Relaxed structures: MoSTe

In MoSTe, one S atom in 8 was replaced by N or P. All runs used one cell of 24 atoms, in which the atoms and the lattice relaxed.

MoSTe (P63mc), relaxed in rev-vdW-DF2 (VASP):
{"group": "P6_3mc", "cell": {"a": 3.348, "c": 13.058}, "sites": [["Mo", "2b", "1/3", "2/3", 0.7613], ["S", "2b", "1/3", "2/3", 0.3743], ["Te", "2b", "1/3", "2/3", 0.1143]]}

N substituting for S in MoSTe (P63mc), 1 in 8, spin-polarized, relaxed in r2SCAN+D3(BJ) (VASP):
{"group": "P3m1", "cell": {"a": 6.672, "c": 13.045}, "sites": [["Mo", "1a", 0, 0, 0.2382], ["Mo", "1b", "1/3", "2/3", 0.7322], ["Mo", "3d", 0.0003, 0.5001, 0.2395], ["Mo", "3d", 0.31, 0.155, 0.734], ["N", "1a", 0, 0, 0.6668], ["S", "1b", "1/3", "2/3", 0.1266], ["S", "3d", 0.3345, 0.1673, 0.1267], ["S", "3d", 0.5018, 0.0035, 0.6232], ["Te", "1a", 0, 0, 0.894], ["Te", "1b", "1/3", "2/3", 0.3853], ["Te", "3d", 0.3318, 0.1659, 0.3849], ["Te", "3d", 0.5004, 0.0008, 0.8774]]}

N substituting for S in MoSTe (P63mc), 1 in 8, spin-polarized, relaxed in rev-vdW-DF2 (VASP):
{"group": "P3m1", "cell": {"a": 6.676, "c": 13.015}, "sites": [["Mo", "1a", 0, 0, 0.2378], ["Mo", "1b", "1/3", "2/3", 0.7322], ["Mo", "3d", 0.0003, 0.5002, 0.2391], ["Mo", "3d", 0.311, 0.1555, 0.7337], ["N", "1a", 0, 0, 0.6661], ["S", "1b", "1/3", "2/3", 0.125], ["S", "3d", 0.3346, 0.1673, 0.1252], ["S", "3d", 0.5016, 0.0032, 0.6219], ["Te", "1a", 0, 0, 0.8953], ["Te", "1b", "1/3", "2/3", 0.3869], ["Te", "3d", 0.3318, 0.1659, 0.3864], ["Te", "3d", 0.5004, 0.0008, 0.8793]]}

P substituting for S in MoSTe (P63mc), 1 in 8, relaxed in r2SCAN+D3(BJ) (VASP):
{"group": "P3m1", "cell": {"a": 6.728, "c": 12.869}, "sites": [["Mo", "1a", 0, 0, 0.2404], ["Mo", "1b", "1/3", "2/3", 0.7355], ["Mo", "3d", 0.3337, 0.1668, 0.7356], ["Mo", "3d", 0.5, 0.0001, 0.2407], ["P", "1a", 0, 0, 0.6254], ["S", "1b", "1/3", "2/3", 0.1283], ["S", "3d", 0.3335, 0.1667, 0.1281], ["S", "3d", 0.5002, 0.0005, 0.6242], ["Te", "1a", 0, 0, 0.8822], ["Te", "1b", "1/3", "2/3", 0.3877], ["Te", "3d", 0.0018, 0.5009, 0.8836], ["Te", "3d", 0.3324, 0.1662, 0.388]]}

P substituting for S in MoSTe (P63mc), 1 in 8, relaxed in rev-vdW-DF2 (VASP):
{"group": "P3m1", "cell": {"a": 6.73, "c": 12.827}, "sites": [["Mo", "1a", 0, 0, 0.2399], ["Mo", "1b", "1/3", "2/3", 0.7357], ["Mo", "3d", 0.3339, 0.1669, 0.7357], ["Mo", "3d", 0.5001, 0.0002, 0.24], ["P", "1a", 0, 0, 0.6227], ["S", "1b", "1/3", "2/3", 0.1266], ["S", "3d", 0.3333, 0.1667, 0.1263], ["S", "3d", 0.5002, 0.0005, 0.623], ["Te", "1a", 0, 0, 0.8842], ["Te", "1b", "1/3", "2/3", 0.3892], ["Te", "3d", 0.0015, 0.5007, 0.8858], ["Te", "3d", 0.3325, 0.1662, 0.3898]]}
